Relaxed structures: Ru4GeSi3

In Ru4GeSi3, one Ge atom in 4 was replaced by Al, Ga or In. All runs used one cell of 32 atoms, in which the atoms and the lattice relaxed.

Al substituting for Ge in Ru4GeSi3 (R3), 1 in 4, relaxed in r2SCAN (VASP):
{"group": "R3", "cell": {"a": 13.345, "c": 8.298}, "sites": [["Al", "3a", 0, 0, 0.3426], ["Ge", "9b", 0.1659, 0.8325, 0.6727], ["Ru", "3a", 0, 0, 0.6367], ["Ru", "9b", 0.0008, 0.4993, 0.6308], ["Ru", "9b", 0.0397, 0.7058, 0.4569], ["Ru", "9b", 0.0431, 0.2068, 0.4549], ["Ru", "9b", 0.1274, 0.0027, 0.1209], ["Ru", "9b", 0.1658, 0.4571, 0.454], ["Si", "9b", 0.0249, 0.3896, 0.8871], ["Si", "9b", 0.0258, 0.8902, 0.8878], ["Si", "9b", 0.0292, 0.8108, 0.2247], ["Si", "9b", 0.1938, 0.7215, 0.2172]]}

Al substituting for Ge in Ru4GeSi3 (R3), 1 in 4, relaxed in PBEsol (GPAW):
{"group": "R3", "cell": {"a": 13.306, "c": 8.264}, "sites": [["Al", "3a", 0, 0, 0.3429], ["Ge", "9b", 0, 0.5007, 0.3398], ["Ru", "3a", 0, 0, 0.6384], ["Ru", "9b", 0.0008, 0.4997, 0.6326], ["Ru", "9b", 0.0409, 0.7055, 0.4559], ["Ru", "9b", 0.0435, 0.2064, 0.4547], ["Ru", "9b", 0.1281, 0.0041, 0.1202], ["Ru", "9b", 0.1642, 0.4563, 0.4536], ["Si", "9b", 0.0245, 0.3889, 0.8871], ["Si", "9b", 0.0251, 0.8894, 0.8876], ["Si", "9b", 0.0296, 0.8111, 0.2236], ["Si", "9b", 0.1929, 0.7211, 0.2178]]}

Ga substituting for Ge in Ru4GeSi3 (R3), 1 in 4, relaxed in r2SCAN (VASP):
{"group": "R3", "cell": {"a": 13.351, "c": 8.309}, "sites": [["Ga", "3a", 0, 0, 0.3422], ["Ge", "9b", 0.1662, 0.8329, 0.6728], ["Ru", "3a", 0, 0, 0.6372], ["Ru", "9b", 0.0005, 0.4998, 0.6304], ["Ru", "9b", 0.0404, 0.7066, 0.4563], ["Ru", "9b", 0.0423, 0.2073, 0.4558], ["Ru", "9b", 0.1272, 0.0021, 0.1201], ["Ru", "9b", 0.1653, 0.457, 0.4547], ["Si", "9b", 0.0255, 0.3898, 0.8873], ["Si", "9b", 0.0256, 0.8902, 0.8874], ["Si", "9b", 0.0299, 0.81, 0.2229], ["Si", "9b", 0.1934, 0.7218, 0.2191]]}

Ga substituting for Ge in Ru4GeSi3 (R3), 1 in 4, relaxed in PBEsol (GPAW):
{"group": "R3", "cell": {"a": 13.31, "c": 8.273}, "sites": [["Ga", "3a", 0, 0, 0.3424], ["Ge", "9b", 0.0001, 0.5005, 0.3399], ["Ru", "3a", 0, 0, 0.6389], ["Ru", "9b", 0.0005, 0.5, 0.6323], ["Ru", "9b", 0.0414, 0.7061, 0.4555], ["Ru", "9b", 0.0429, 0.2068, 0.4554], ["Ru", "9b", 0.1279, 0.0036, 0.1195], ["Ru", "9b", 0.1637, 0.4562, 0.4543], ["Si", "9b", 0.0249, 0.8894, 0.8873], ["Si", "9b", 0.0249, 0.3891, 0.8872], ["Si", "9b", 0.0301, 0.8104, 0.2223], ["Si", "9b", 0.1926, 0.7213, 0.2193]]}
